Relaxed structures: SrMoO4

In SrMoO4, one Sr atom in 8 was replaced by Ti or V. All runs used one cell of 48 atoms, in which the atoms and the lattice relaxed.

Ti substituting for Sr in SrMoO4 (I41/a), 1 in 8, spin-polarized, relaxed in HSE06:
48
Lattice="-5.3991 -5.3913 -0.0212 -5.408 5.4005 0.0332 0.0179 -5.4554 -11.9074" pbc="T T T"
O -3.942 -8.74 -11.132
O -6.8 -7.472 -11.02
O -3.938 -3.481 -10.963
O -6.828 -1.973 -11.013
O -3.966 -6.145 -9.907
O -6.784 -4.724 -9.92
O -1.378 -4.72 -9.896
O -3.95 -0.739 -9.895
Sr -5.356 -8.143 -8.95
Mo -8.06 -5.432 -8.943
Mo -2.673 -5.44 -8.942
Sr -5.382 -2.728 -8.922
O -7.348 -6.729 -7.988
O -3.362 -4.155 -7.957
O -8.781 -4.136 -7.997
O -7.358 -1.326 -7.958
O -4.666 -6.715 -6.919
O -6.13 -4.169 -6.916
O -4.625 -1.278 -6.845
O -5.98 1.23 -6.734
Mo -5.411 -5.452 -5.939
Sr -8.112 -2.774 -5.927
Sr -2.674 -2.728 -5.906
Mo -5.329 -0.08 -5.772
O -6.685 -6.157 -4.966
O -4.148 -4.691 -4.976
O -6.698 -0.822 -4.938
O -4.037 0.605 -4.741
O -4.322 -2.038 -4.055
O -9.57 -1.966 -3.972
O -6.659 1.9 -3.912
O -6.849 -3.582 -3.819
Mo -5.498 -2.761 -2.992
Sr -8.124 -0.008 -2.98
Mo -5.401 2.674 -2.953
Ti -2.828 0.304 -2.843
O -4.639 -3.952 -2.026
O -6.186 -1.48 -1.996
O -0.711 -1.468 -2.011
O -4.564 1.39 -2.031
O -3.346 -1.295 -1.197
O -2.018 1.361 -1.062
O -8.853 -1.42 -0.993
O -7.316 1.467 -1.037
Mo -2.666 -2.602 -0.193
Sr -5.39 -5.362 -0.061
Mo -8.099 -2.718 -0.083
Sr -5.386 -0.014 -0.047

Ti substituting for Sr in SrMoO4 (I41/a), 1 in 8, spin-polarized, relaxed in PBEsol:
48
Lattice="-5.3532 -5.3419 -0.0566 -5.3577 5.3464 0.0826 0.0307 -5.4964 -11.7565" pbc="T T T"
O -3.894 -8.688 -11.109
O -6.732 -7.454 -10.868
O -6.751 -1.966 -10.868
O -3.895 -3.555 -10.763
O -3.935 -6.191 -9.809
O -6.685 -4.713 -9.826
O -1.331 -4.729 -9.78
O -3.888 -0.814 -9.759
Sr -5.279 -8.161 -8.866
Mo -7.947 -5.45 -8.828
Mo -2.642 -5.468 -8.834
Sr -5.322 -2.75 -8.793
O -7.206 -6.759 -7.88
O -8.694 -4.15 -7.888
O -3.331 -4.176 -7.828
O -7.246 -1.403 -7.795
O -4.552 -6.73 -6.898
O -6.105 -4.195 -6.874
O -4.514 -1.323 -6.739
O -5.834 1.143 -6.503
Mo -5.347 -5.483 -5.905
Sr -8.064 -2.855 -5.818
Sr -2.622 -2.788 -5.833
Mo -5.225 -0.215 -5.552
O -6.624 -6.208 -4.932
O -4.127 -4.663 -4.911
O -6.671 -0.969 -4.805
O -3.922 0.495 -4.476
O -4.351 -2.036 -4.117
O -9.514 -1.955 -3.928
O -6.607 1.789 -3.829
O -6.888 -3.703 -3.683
Mo -5.498 -2.761 -2.985
Sr -8.066 -0.04 -2.924
Mo -5.408 2.666 -2.847
Ti -2.85 0.325 -2.669
O -4.54 -3.894 -2.02
O -0.839 -1.373 -1.997
O -4.435 1.381 -1.971
O -6.197 -1.502 -1.931
O -3.35 -1.16 -1.345
O -7.151 1.488 -1.078
O -8.858 -1.411 -1.01
O -1.995 1.285 -1.024
Mo -2.611 -2.501 -0.318
Sr -5.324 -5.276 -0.104
Mo -8.035 -2.689 -0.097
Sr -5.345 -0.013 -0.048

Ti substituting for Sr in SrMoO4 (I41/a), 1 in 8, spin-polarized, relaxed in r2SCAN:
48
Lattice="-5.3754 -5.3764 -0.0354 -5.3772 5.3787 -0.0002 -0.0379 -5.4165 -11.7531" pbc="T T T"
O -3.968 -8.683 -11.024
O -6.815 -7.447 -10.929
O -6.851 -1.916 -10.891
O -3.953 -3.503 -10.845
O -4.014 -6.125 -9.793
O -6.787 -4.69 -9.837
O -1.4 -4.666 -9.787
O -3.982 -0.743 -9.811
Sr -5.379 -8.095 -8.857
Mo -8.071 -5.41 -8.856
Mo -2.708 -5.401 -8.839
Sr -5.403 -2.717 -8.837
O -7.343 -6.711 -7.895
O -8.803 -4.097 -7.918
O -7.366 -1.313 -7.866
O -3.419 -4.12 -7.843
O -6.194 -4.165 -6.811
O -4.607 -1.266 -6.81
O -4.757 -6.68 -6.75
O -6.007 1.23 -6.699
Sr -8.129 -2.73 -5.876
Mo -5.486 -5.405 -5.759
Sr -2.68 -2.712 -5.832
Mo -5.313 -0.066 -5.718
O -4.198 -4.586 -4.852
O -6.675 -0.851 -4.877
O -6.794 -6.091 -4.742
O -3.998 0.657 -4.703
O -9.568 -1.89 -3.97
O -4.251 -1.902 -4.009
O -6.612 1.854 -3.921
O -6.807 -3.578 -3.833
Mo -5.448 -2.731 -3.002
Sr -8.082 -0.015 -2.972
Ti -2.743 0.204 -2.923
Mo -5.376 2.648 -2.923
O -4.467 1.35 -2.063
O -4.57 -3.915 -2.019
O -6.201 -1.497 -1.972
O -0.781 -1.478 -1.941
O -3.339 -1.273 -1.275
O -8.86 -1.458 -1.066
O -1.981 1.292 -1.139
O -7.208 1.445 -1.09
Mo -8.048 -2.753 -0.169
Mo -2.628 -2.577 -0.247
Sr -5.351 -5.34 -0.086
Sr -5.336 -0.037 -0.089

Ti substituting for Sr in SrMoO4 (I41/a), 1 in 8, spin-polarized, relaxed in r2SCAN+D3(BJ)-ATM:
48
Lattice="-5.3571 -5.36 -0.0324 -5.356 5.3594 -0.0018 -0.0378 -5.3936 -11.6963" pbc="T T T"
O -3.952 -8.666 -10.958
O -6.794 -7.418 -10.88
O -3.935 -3.497 -10.794
O -6.826 -1.903 -10.833
O -6.763 -4.669 -9.793
O -3.97 -0.745 -9.768
O -4.003 -6.109 -9.749
O -1.394 -4.643 -9.742
Sr -5.364 -8.067 -8.812
Mo -8.044 -5.391 -8.811
Mo -2.7 -5.381 -8.797
Sr -5.384 -2.708 -8.796
O -7.312 -6.69 -7.851
O -8.778 -4.08 -7.874
O -3.414 -4.104 -7.801
O -7.335 -1.309 -7.824
O -6.179 -4.152 -6.777
O -4.584 -1.261 -6.781
O -4.741 -6.652 -6.71
O -5.988 1.226 -6.67
Sr -8.099 -2.715 -5.844
Sr -2.668 -2.701 -5.804
Mo -5.47 -5.383 -5.717
Mo -5.29 -0.063 -5.688
O -4.183 -4.55 -4.818
O -6.646 -0.855 -4.848
O -6.781 -6.072 -4.701
O -3.974 0.664 -4.679
O -9.539 -1.869 -3.953
O -4.219 -1.871 -3.98
O -6.577 1.839 -3.909
O -6.771 -3.574 -3.821
Mo -5.421 -2.718 -2.989
Sr -8.05 -0.015 -2.956
Ti -2.713 0.174 -2.923
Mo -5.356 2.645 -2.905
O -4.54 -3.894 -2.001
O -6.193 -1.497 -1.958
O -4.44 1.35 -2.05
O -0.805 -1.455 -1.942
O -3.343 -1.271 -1.264
O -8.846 -1.461 -1.072
O -1.965 1.275 -1.144
O -7.167 1.443 -1.093
Mo -8.021 -2.752 -0.179
Mo -2.623 -2.572 -0.242
Sr -5.333 -5.324 -0.085
Sr -5.318 -0.039 -0.09

Ti substituting for Sr in SrMoO4 (I41/a), 1 in 8, spin-polarized, relaxed in HISS:
48
Lattice="-5.3696 -5.3731 -0.0228 -5.3732 5.3771 -0.0011 -0.0242 -5.3991 -11.7516" pbc="T T T"
O -3.945 -8.709 -10.963
O -6.805 -7.417 -10.904
O -6.835 -1.936 -10.876
O -3.932 -3.465 -10.846
O -3.979 -6.105 -9.785
O -6.789 -4.685 -9.809
O -1.413 -4.663 -9.78
O -3.958 -0.729 -9.793
Sr -5.368 -8.081 -8.844
Mo -8.058 -5.395 -8.843
Mo -2.697 -5.389 -8.835
Sr -5.388 -2.706 -8.832
O -7.34 -6.675 -7.888
O -8.782 -4.107 -7.908
O -3.401 -4.123 -7.859
O -7.355 -1.286 -7.878
O -4.721 -6.657 -6.77
O -6.151 -4.156 -6.811
O -4.623 -1.247 -6.804
O -6.017 1.234 -6.725
Sr -8.095 -2.714 -5.879
Mo -5.444 -5.396 -5.798
Sr -2.681 -2.698 -5.839
Mo -5.325 -0.04 -5.759
O -4.17 -4.618 -4.883
O -6.652 -0.797 -4.897
O -6.717 -6.09 -4.803
O -4.038 0.669 -4.765
O -4.249 -1.947 -3.988
O -9.54 -1.918 -3.946
O -6.603 1.89 -3.909
O -6.751 -3.525 -3.848
Mo -5.434 -2.722 -2.979
Sr -8.073 -0.005 -2.965
Ti -2.744 0.231 -2.927
Mo -5.366 2.657 -2.935
O -4.597 -3.915 -2.014
O -6.161 -1.481 -1.984
O -0.733 -1.491 -1.952
O -4.519 1.385 -2.041
O -3.345 -1.335 -1.171
O -1.976 1.354 -1.096
O -8.812 -1.445 -1.023
O -7.251 1.446 -1.05
Mo -2.646 -2.613 -0.176
Sr -5.355 -5.351 -0.064
Mo -8.041 -2.73 -0.124
Sr -5.34 -0.024 -0.071

V substituting for Sr in SrMoO4 (I41/a), 1 in 8, spin-polarized, relaxed in HSE06:
48
Lattice="-5.3771 -5.4346 -0.0072 -5.3801 5.4374 0.0894 0.0911 -5.5416 -11.9723" pbc="T T T"
O -3.931 -8.871 -11.104
O -6.766 -7.462 -10.969
O -6.772 -2.032 -11.001
O -3.901 -3.521 -10.916
O -3.914 -6.236 -9.921
O -6.735 -4.757 -9.902
O -1.333 -4.795 -9.901
O -3.93 -0.752 -9.882
Sr -5.308 -8.233 -8.985
Mo -2.632 -5.511 -8.959
Mo -8.001 -5.497 -8.933
Sr -5.333 -2.764 -8.938
O -7.283 -6.802 -7.991
O -3.332 -4.231 -7.973
O -8.703 -4.222 -7.94
O -7.306 -1.359 -7.9
O -4.656 -6.781 -6.879
O -6.044 -4.235 -6.9
O -4.565 -1.349 -6.814
O -5.907 1.213 -6.722
Sr -2.6 -2.834 -5.987
Mo -5.358 -5.503 -5.908
Sr -8.034 -2.818 -5.853
Mo -5.237 -0.105 -5.774
O -4.055 -4.763 -4.993
O -6.699 -6.198 -4.946
O -6.553 -0.853 -4.878
O -3.93 0.522 -4.733
O -6.505 -3.514 -3.952
O -9.488 -1.997 -3.905
O -3.932 -2.044 -3.884
O -6.563 1.863 -3.909
V -2.591 -0.56 -3.279
Mo -5.32 -2.719 -2.956
Sr -8.051 -0.038 -2.897
Mo -5.406 2.746 -2.92
O -0.91 -1.35 -2.208
O -4.619 -3.976 -1.959
O -6.103 -1.457 -2.016
O -4.712 1.617 -1.815
O -3.409 -1.365 -1.14
O -8.884 -1.377 -0.924
O -7.36 1.477 -0.932
O -2.001 1.52 -0.906
Mo -2.736 -2.653 -0.12
Sr -0.094 0.044 -0.051
Sr -5.373 0.03 0.02
Mo -2.753 2.768 0.042

V substituting for Sr in SrMoO4 (I41/a), 1 in 8, spin-polarized, relaxed in PBEsol:
48
Lattice="-5.3412 -5.3985 -0.0152 -5.3342 5.3915 0.1134 0.1045 -5.5363 -11.7789" pbc="T T T"
O -3.917 -8.814 -10.97
O -6.723 -7.413 -10.77
O -6.726 -2.011 -10.815
O -3.863 -3.571 -10.694
O -3.894 -6.254 -9.782
O -1.299 -4.763 -9.757
O -6.675 -4.722 -9.772
O -3.908 -0.79 -9.729
Sr -5.261 -8.206 -8.84
Mo -7.931 -5.489 -8.785
Mo -2.613 -5.495 -8.818
Sr -5.294 -2.768 -8.776
O -7.192 -6.801 -7.843
O -8.651 -4.211 -7.783
O -3.33 -4.217 -7.821
O -7.219 -1.383 -7.718
O -4.611 -6.781 -6.772
O -6.035 -4.232 -6.804
O -4.478 -1.373 -6.697
O -5.843 1.174 -6.567
Sr -2.551 -2.85 -5.885
Mo -5.325 -5.493 -5.788
Sr -7.974 -2.839 -5.736
Mo -5.161 -0.151 -5.613
O -4.002 -4.712 -4.899
O -6.688 -6.197 -4.807
O -6.465 -0.961 -4.714
O -3.835 0.471 -4.547
O -6.46 -3.585 -3.893
O -9.416 -1.968 -3.853
O -3.858 -2.034 -3.841
O -6.465 1.76 -3.837
V -2.587 -0.644 -3.215
Mo -5.296 -2.7 -2.919
Sr -7.994 -0.048 -2.836
Mo -5.358 2.72 -2.834
O -0.946 -1.305 -2.166
O -4.529 -3.927 -1.901
O -6.097 -1.455 -1.941
O -4.602 1.621 -1.715
O -3.378 -1.294 -1.254
O -7.242 1.478 -0.957
O -8.876 -1.351 -0.923
O -1.958 1.513 -0.92
Mo -2.725 -2.605 -0.192
Sr -0.103 0.068 -0.059
Sr -5.34 0.02 0.023
Mo -2.751 2.746 0.042

V substituting for Sr in SrMoO4 (I41/a), 1 in 8, spin-polarized, relaxed in r2SCAN:
48
Lattice="-5.3618 -5.4123 -0.0006 -5.368 5.4182 0.0825 0.0928 -5.5066 -11.869" pbc="T T T"
O -3.923 -8.844 -11.004
O -6.75 -7.424 -10.887
O -6.757 -1.989 -10.888
O -3.885 -3.532 -10.824
O -3.911 -6.23 -9.847
O -1.322 -4.75 -9.831
O -6.715 -4.712 -9.839
O -3.928 -0.759 -9.818
Sr -5.297 -8.194 -8.9
Mo -7.981 -5.464 -8.857
Mo -2.626 -5.482 -8.882
Sr -5.317 -2.742 -8.858
O -7.245 -6.773 -7.91
O -8.701 -4.185 -7.858
O -3.345 -4.199 -7.893
O -7.269 -1.344 -7.813
O -6.055 -4.204 -6.851
O -4.635 -6.75 -6.818
O -4.527 -1.33 -6.766
O -5.91 1.219 -6.669
Sr -2.586 -2.808 -5.927
Mo -5.351 -5.466 -5.839
Sr -8.017 -2.798 -5.8
Mo -5.219 -0.094 -5.706
O -6.704 -6.174 -4.868
O -4.039 -4.698 -4.93
O -6.526 -0.886 -4.804
O -3.905 0.551 -4.657
O -6.496 -3.553 -3.917
O -9.469 -1.947 -3.887
O -6.53 1.833 -3.891
O -3.908 -1.997 -3.849
V -2.593 -0.513 -3.23
Mo -5.31 -2.705 -2.933
Sr -8.031 -0.023 -2.876
Mo -5.387 2.743 -2.887
O -0.93 -1.33 -2.169
O -6.116 -1.453 -1.976
O -4.566 -3.944 -1.921
O -4.648 1.607 -1.793
O -3.409 -1.324 -1.149
O -7.301 1.49 -0.956
O -1.983 1.488 -0.965
O -8.894 -1.37 -0.942
Mo -2.73 -2.631 -0.127
Sr -0.093 0.044 -0.054
Sr -5.367 0.022 0.015
Mo -2.753 2.736 0.002

V substituting for Sr in SrMoO4 (I41/a), 1 in 8, spin-polarized, relaxed in r2SCAN+D3(BJ)-ATM:
48
Lattice="-5.3443 -5.39 0.0045 -5.3525 5.3977 0.0775 0.094 -5.4741 -11.8129" pbc="T T T"
O -3.905 -8.815 -10.939
O -6.726 -7.391 -10.842
O -3.868 -3.52 -10.778
O -6.733 -1.967 -10.826
O -3.899 -6.207 -9.802
O -6.692 -4.682 -9.797
O -1.316 -4.719 -9.789
O -3.916 -0.757 -9.779
Sr -5.282 -8.155 -8.854
Mo -2.617 -5.455 -8.84
Mo -7.956 -5.434 -8.814
Sr -5.297 -2.724 -8.816
O -7.217 -6.739 -7.867
O -3.339 -4.174 -7.852
O -8.68 -4.158 -7.816
O -7.239 -1.331 -7.773
O -4.612 -6.715 -6.786
O -6.04 -4.177 -6.821
O -4.508 -1.315 -6.738
O -5.902 1.221 -6.644
Sr -2.579 -2.786 -5.895
Mo -5.333 -5.435 -5.807
Sr -7.991 -2.777 -5.772
Mo -5.204 -0.084 -5.678
O -4.025 -4.66 -4.898
O -6.685 -6.146 -4.841
O -6.502 -0.888 -4.772
O -3.89 0.571 -4.635
O -6.483 -3.553 -3.891
O -9.443 -1.922 -3.874
O -6.507 1.826 -3.88
O -3.897 -1.967 -3.827
V -2.582 -0.471 -3.214
Mo -5.295 -2.691 -2.919
Sr -8.006 -0.016 -2.864
Mo -5.369 2.737 -2.873
O -0.931 -1.319 -2.153
O -6.107 -1.448 -1.957
O -4.541 -3.921 -1.905
O -4.619 1.594 -1.792
O -3.405 -1.312 -1.127
O -7.267 1.491 -0.96
O -1.975 1.468 -0.986
O -8.875 -1.367 -0.946
Mo -2.721 -2.622 -0.118
Sr -0.093 0.041 -0.055
Sr -5.353 0.019 0.015
Mo -2.746 2.714 -0.015

V substituting for Sr in SrMoO4 (I41/a), 1 in 8, spin-polarized, relaxed in HISS:
48
Lattice="-5.353 -5.4006 0.0043 -5.3584 5.4056 0.0741 0.0885 -5.4798 -11.8375" pbc="T T T"
O -3.899 -8.826 -10.951
O -6.746 -7.406 -10.862
O -6.752 -1.991 -10.862
O -3.871 -3.497 -10.812
O -3.893 -6.193 -9.813
O -6.716 -4.705 -9.797
O -1.338 -4.738 -9.8
O -3.906 -0.745 -9.785
Sr -5.292 -8.165 -8.874
Mo -2.622 -5.461 -8.861
Mo -7.971 -5.444 -8.831
Sr -5.306 -2.73 -8.84
O -7.245 -6.733 -7.892
O -3.329 -4.193 -7.883
O -8.68 -4.182 -7.845
O -7.266 -1.322 -7.817
O -4.626 -6.711 -6.801
O -6.029 -4.196 -6.828
O -4.539 -1.308 -6.75
O -5.907 1.215 -6.667
Sr -2.593 -2.791 -5.914
Mo -5.335 -5.446 -5.837
Sr -7.998 -2.774 -5.794
Mo -5.22 -0.078 -5.718
O -6.66 -6.149 -4.881
O -4.045 -4.7 -4.928
O -6.514 -0.838 -4.821
O -3.926 0.569 -4.694
O -6.474 -3.5 -3.906
O -9.46 -1.953 -3.866
O -6.527 1.867 -3.876
O -3.935 -1.991 -3.839
V -2.583 -0.475 -3.221
Mo -5.298 -2.694 -2.921
Sr -8.015 -0.019 -2.872
Mo -5.377 2.74 -2.889
O -0.907 -1.349 -2.156
O -6.092 -1.452 -1.984
O -4.582 -3.933 -1.928
O -4.672 1.602 -1.812
O -3.414 -1.363 -1.089
O -8.854 -1.386 -0.93
O -7.314 1.484 -0.932
O -1.986 1.493 -0.943
Mo -2.725 -2.643 -0.094
Sr -5.359 0.023 0.019
Sr -0.087 0.035 -0.049
Mo -2.74 2.729 0.006
